Monoclinic MgCdPb2O4 from first principles

MgCdPb2O4 was derived from MgCdSn2O4 (Pm; itself made from SnO by substitution) by replacing Sn by Pb.

We optimised the atoms and lattice with plane-wave r2SCAN in VASP, keeping the symmetry. We then ran the hybrid HSE06@PBE (GPAW) on the result. For comparison we relaxed it with PBE (VASP).

Computing times, on virtual CPUs of a shared server
Method | k-points | One run
r2SCAN (VASP) | 8×10×5 | not given
PBE (VASP) | 8×10×5 | not given
r2SCAN+rVV10 (VASP) | 8×10×5 | not given
HSE06@PBE (GPAW) | 3×4×2 | 2.2 min on 4 CPUs
One run is the wall time to compute the 8-atom cell from scratch, at fixed geometry with those k-points, plus any analysis of its bands, orbitals and charges, which differs between methods.

An atom moved by 2.1 Å as the cell relaxed, so its bonds may not be those that it was built with. The HSE06@PBE k-mesh misses a band edge, which was reached by a step of 0.10 eV along the r2SCAN bands. Spin-orbit coupling is left out of the properties listed below, though the crystal holds Pb. In r2SCAN, the conduction edge lies off the points of symmetry and was only roughly located, which at times puts the electron mass 10% or more off.

{"space_group": "Pm (No. 6)", "abc_angstrom": [5.261, 3.536, 7.922], "angles": [90, 96, 90], "sites": [["O", "1b", 0.3492, 0.5, 0.2311], ["O", "1a", 0.0151, 0, 0.8337], ["O", "1b", 0.5, 0.5, 0.8121], ["O", "1a", 0.4916, 0, 0.5308], ["Mg", "1a", 0.6528, 0, 0.7725], ["Cd", "1b", 0.1633, 0.5, 0.9725], ["Pb", "1a", 0.6131, 0, 0.2742], ["Pb", "1b", 0.2149, 0.5, 0.573]]}

Property | Method and value
Band gap (eV) | r2SCAN gives 2.30, HSE06@PBE gives 2.91, PBE gives 2.02
Formation energy (eV/atom) | r2SCAN gives −1.567, PBE gives −1.398
Volume per atom (Å³) | r2SCAN gives 18.32, PBE gives 19.67
Harmonic-mean electron mass (m_e) | r2SCAN gives 0.586, PBE gives 0.607

In r2SCAN the gap is indirect; the valence edge is mainly O p; the conduction edge is mainly Pb p and O p.

At 0 K, the machine-learned potential MACE-MPA-0 finds no imaginary vibration in a supercell of 64 atoms.